Relaxed structures: IrPt7

In IrPt7, every Pt atom was replaced by Ru, Rh or Pd. Each began in the structure of IrPt7, and the atoms and the lattice relaxed within its symmetry.

IrPt7 (Fm-3m), relaxed in optB86b-vdW (VASP):
{"group": "Fm-3m", "cell": {"a": 7.876}, "sites": [["Ir", "4a", 0, 0, 0], ["Pt", "4b", 0, 0, 0.5], ["Pt", "24d", 0, 0.25, 0.25]]}

IrRu7 (Fm-3m), relaxed in optB86b-vdW (VASP):
{"group": "Fm-3m", "cell": {"a": 7.586}, "sites": [["Ir", "4a", 0, 0, 0], ["Ru", "4b", 0, 0, 0.5], ["Ru", "24d", 0, 0.25, 0.25]]}

IrRu7 (Fm-3m), relaxed in r2SCAN+SOC (our DFT code):
{"group": "Fm-3m", "cell": {"a": 7.584}, "sites": [["Ir", "4a", 0, 0, 0], ["Ru", "4b", 0, 0, 0.5], ["Ru", "24d", 0, 0.25, 0.25]]}

IrRh7 (Fm-3m), relaxed in optB86b-vdW (VASP):
{"group": "Fm-3m", "cell": {"a": 7.618}, "sites": [["Ir", "4a", 0, 0, 0], ["Rh", "4b", 0, 0, 0.5], ["Rh", "24d", 0, 0.25, 0.25]]}

IrRh7 (Fm-3m), relaxed in r2SCAN+SOC (our DFT code):
{"group": "Fm-3m", "cell": {"a": 7.613}, "sites": [["Ir", "4a", 0, 0, 0], ["Rh", "4b", 0, 0, 0.5], ["Rh", "24d", 0, 0.25, 0.25]]}

IrPd7 (Fm-3m), relaxed in optB86b-vdW (VASP):
{"group": "Fm-3m", "cell": {"a": 7.788}, "sites": [["Ir", "4a", 0, 0, 0], ["Pd", "4b", 0, 0, 0.5], ["Pd", "24d", 0, 0.25, 0.25]]}

IrRu7 (Fm-3m), held on the lattice of IrPt7, relaxed in r2SCAN (our DFT code):
{"group": "Fm-3m", "cell": {"a": 7.856}, "sites": [["Ir", "4a", 0, 0, 0], ["Ru", "4b", 0, 0, 0.5], ["Ru", "24d", 0, 0.25, 0.25]]}

IrRu7 (Fm-3m), held on the lattice of IrPt7, relaxed in PBEsol (our DFT code):
{"group": "Fm-3m", "cell": {"a": 7.814}, "sites": [["Ir", "4a", 0, 0, 0], ["Ru", "4b", 0, 0, 0.5], ["Ru", "24d", 0, 0.25, 0.25]]}

IrRu7 (Fm-3m), held on the lattice of IrPt7, relaxed in optB86b-vdW (VASP):
{"group": "Fm-3m", "cell": {"a": 7.876}, "sites": [["Ir", "4a", 0, 0, 0], ["Ru", "4b", 0, 0, 0.5], ["Ru", "24d", 0, 0.25, 0.25]]}

IrRu7 (Fm-3m), held on the lattice of IrPt7, relaxed in r2SCAN+SOC (our DFT code):
{"group": "Fm-3m", "cell": {"a": 7.859}, "sites": [["Ir", "4a", 0, 0, 0], ["Ru", "4b", 0, 0, 0.5], ["Ru", "24d", 0, 0.25, 0.25]]}
